Relaxed structures: KMnVF6

Films of KMnVF6 with (11-20) faces were cut to different thicknesses. Each has the bulk's composition, and bare surfaces. The in-plane lattice was held at the bulk's, and all atoms relaxed.

KMnVF6 (P312), spin-polarized, relaxed in r2SCAN:
{"group": "P312", "cell": {"a": 5.47, "c": 5.546}, "sites": [["F", "6l", 0.3849, 0.022, 0.693], ["K", "1a", 0, 0, 0], ["Mn", "1d", "1/3", "2/3", 0.5], ["V", "1f", "2/3", "1/3", 0.5]]}

The (11-20) surface of KMnVF6 (P312), 5.5 Å film, spin-polarized, relaxed in r2SCAN:
18
Lattice="5.5454 0 0 0 9.4742 0 0 0 17.9407" pbc="T T F"
F 4.622 2.821 6.572
K 0.515 4.823 6.908
F 4.413 6.827 7.001
F 2.538 9.36 7.384
Mn 3.841 1.544 7.724
F 2.051 2.868 8.013
V 3.466 7.912 8.092
F 1.941 6.645 8.163
F 4.867 9.308 8.322
F 0.678 4.571 9.619
F 3.604 1.908 9.778
V 2.079 3.175 9.848
F 3.495 7.605 9.927
Mn 1.704 6.281 10.217
F 3.008 4.623 10.557
F 1.132 2.09 10.94
K 5.031 0.085 11.032
F 0.923 7.558 11.369

The (11-20) surface of KMnVF6 (P312), 5.5 Å film, spin-polarized, relaxed in PBEsol:
18
Lattice="5.5733 0 0 0 9.4403 0 0 0 17.9407" pbc="T T F"
F 4.602 2.825 6.589
K 0.47 4.804 6.979
F 4.407 6.801 6.982
F 2.534 9.32 7.368
Mn 3.82 1.541 7.708
F 2.043 2.866 8.036
V 3.471 7.884 8.074
F 1.972 6.596 8.178
F 4.862 9.284 8.269
F 0.711 4.564 9.671
F 3.601 1.875 9.763
V 2.103 3.164 9.866
F 3.531 7.586 9.904
Mn 1.754 6.261 10.233
F 3.04 4.6 10.573
K 5.103 0.083 10.962
F 1.167 2.081 10.959
F 0.971 7.545 11.352

The (11-20) surface of KMnVF6 (P312), 8.2 Å film, spin-polarized, relaxed in r2SCAN:
27
Lattice="5.5454 0 0 0 9.4742 0 0 0 20.6659" pbc="T T F"
F 3.96 2.934 6.623
F 3.805 6.552 6.768
F 3.933 9.298 6.866
Mn 3.026 1.609 7.586
K 5.486 4.693 7.619
V 2.93 7.89 7.627
F 1.85 9.448 8.204
F 1.672 6.722 8.496
F 1.806 3.041 8.661
F 3.909 7.716 9.283
F 3.91 1.806 9.483
F 3.901 4.639 9.732
V 2.773 3.145 10.333
Mn 2.773 6.294 10.333
K 0 9.455 10.333
F 1.644 4.639 10.934
F 1.635 1.806 11.182
F 1.636 7.716 11.383
F 3.74 3.041 12.005
F 3.874 6.722 12.17
F 3.695 9.448 12.462
K 0.059 4.693 13.047
V 2.616 7.89 13.039
Mn 2.519 1.609 13.08
F 1.612 9.298 13.8
F 1.74 6.552 13.898
F 1.585 2.934 14.043

The (11-20) surface of KMnVF6 (P312), 8.2 Å film, spin-polarized, relaxed in PBEsol:
27
Lattice="5.5733 0 0 0 9.4403 0 0 0 20.6659" pbc="T T F"
F 3.983 2.897 6.642
F 3.871 6.546 6.752
F 3.942 9.268 6.832
Mn 3.054 1.596 7.602
K 5.502 4.662 7.629
V 2.977 7.858 7.62
F 1.893 9.425 8.194
F 1.719 6.696 8.487
F 1.837 3.034 8.66
F 3.92 7.693 9.288
F 3.933 1.799 9.486
F 3.914 4.632 9.722
V 2.787 3.138 10.333
Mn 2.787 6.268 10.333
K 0 9.428 10.333
F 1.659 4.632 10.944
F 1.641 1.799 11.18
F 1.653 7.693 11.378
F 3.737 3.034 12.006
F 3.855 6.696 12.179
F 3.68 9.425 12.472
K 0.072 4.662 13.037
V 2.597 7.858 13.046
Mn 2.519 1.596 13.063
F 1.632 9.268 13.834
F 1.702 6.546 13.914
F 1.591 2.897 14.024

The (11-20) surface of KMnVF6 (P312), 10.9 Å film, spin-polarized, relaxed in r2SCAN:
36
Lattice="5.5454 0 0 0 9.4742 0 0 0 23.3911" pbc="T T F"
F 3.917 2.945 6.654
F 3.794 6.556 6.749
F 3.921 9.309 6.864
Mn 3.004 1.605 7.61
K 5.473 4.699 7.608
V 2.924 7.89 7.616
F 1.83 9.448 8.182
F 1.656 6.744 8.502
F 1.714 2.959 8.708
F 3.906 7.746 9.267
F 3.83 1.788 9.542
F 3.793 4.654 9.599
V 2.713 3.156 10.347
Mn 2.77 6.304 10.33
K 0.083 9.467 10.279
F 1.619 4.61 10.968
F 1.649 1.79 11.318
F 1.762 7.811 11.446
F 3.783 3.074 11.945
F 3.896 6.527 12.073
F 3.926 9.347 12.423
V 2.833 7.893 13.044
Mn 2.775 1.567 13.061
K 5.463 4.73 13.112
F 1.716 6.525 13.849
F 1.752 9.391 13.792
F 1.639 3.009 14.124
F 3.832 7.696 14.683
F 3.889 2.007 14.889
F 3.715 4.711 15.209
V 2.622 3.153 15.775
Mn 2.541 6.343 15.781
K 0.073 9.437 15.783
F 1.625 4.572 16.527
F 1.751 1.819 16.642
F 1.629 7.682 16.737

The (11-20) surface of KMnVF6 (P312), 10.9 Å film, spin-polarized, relaxed in PBEsol:
36
Lattice="5.5733 0 0 0 9.4403 0 0 0 23.3911" pbc="T T F"
F 3.961 2.895 6.673
F 3.871 6.548 6.736
F 3.938 9.274 6.832
Mn 3.041 1.585 7.621
K 5.495 4.664 7.635
V 2.981 7.851 7.616
F 1.887 9.423 8.187
F 1.715 6.714 8.497
F 1.777 2.964 8.686
F 3.927 7.723 9.278
F 3.882 1.797 9.528
F 3.834 4.653 9.618
V 2.749 3.15 10.34
Mn 2.794 6.282 10.345
K 0.092 9.439 10.293
F 1.637 4.598 10.949
F 1.68 1.782 11.296
F 1.775 7.782 11.44
F 3.798 3.062 11.951
F 3.893 6.502 12.095
F 3.936 9.318 12.442
Mn 2.78 1.561 13.046
K 5.482 4.719 13.098
V 2.824 7.87 13.051
F 1.739 9.374 13.773
F 1.691 6.517 13.863
F 1.647 3.003 14.113
F 3.796 7.684 14.705
F 3.858 1.994 14.894
F 3.686 4.703 15.204
V 2.592 3.131 15.775
Mn 2.533 6.305 15.77
K 0.078 9.384 15.757
F 1.635 4.554 16.559
F 1.702 1.828 16.655
F 1.612 7.615 16.718
